Relaxed structures: PtCu

The amount of Ag in PtCu was varied, by putting it in place of one Cu atom in cells of 32, 16 and 8 atoms. In each cell the atoms and the lattice relaxed.

Ag substituting for Cu in PtCu (R-3m), 6.25% Ag, relaxed in PBEsol (GPAW):
{"group": "R-3m", "cell": {"a": 10.848, "c": 12.818}, "sites": [["Ag", "3a", 0, 0, 0], ["Cu", "9e", 0, 0.5, 0], ["Cu", "18f", 0, 0.2524, 0], ["Cu", "18h", 0.0838, 0.1677, 0.6654], ["Pt", "3b", 0, 0, 0.5], ["Pt", "9d", 0, 0.5, 0.5], ["Pt", "18g", 0, 0.2498, 0.5], ["Pt", "18h", 0.0843, 0.1685, 0.1714]]}

Ag substituting for Cu in PtCu (R-3m), 12.5% Ag, relaxed in PBEsol (GPAW):
{"group": "R-3m", "cell": {"a": 5.404, "c": 26.084}, "sites": [["Ag", "3a", 0, 0, 0], ["Cu", "3b", 0, 0, 0.5], ["Cu", "9d", 0, 0.5, 0.5], ["Cu", "9e", 0, 0.5, 0], ["Pt", "6c", 0, 0, 0.25], ["Pt", "18h", 0.0027, 0.5013, 0.2479]]}

Ag substituting for Cu in PtCu (R-3m), 25% Ag, relaxed in PBEsol (GPAW):
{"group": "R-3m", "cell": {"a": 5.444, "c": 13.129}, "sites": [["Ag", "3a", 0, 0, 0], ["Cu", "9e", 0, 0.5, 0], ["Pt", "3b", 0, 0, 0.5], ["Pt", "9d", 0, 0.5, 0.5]]}
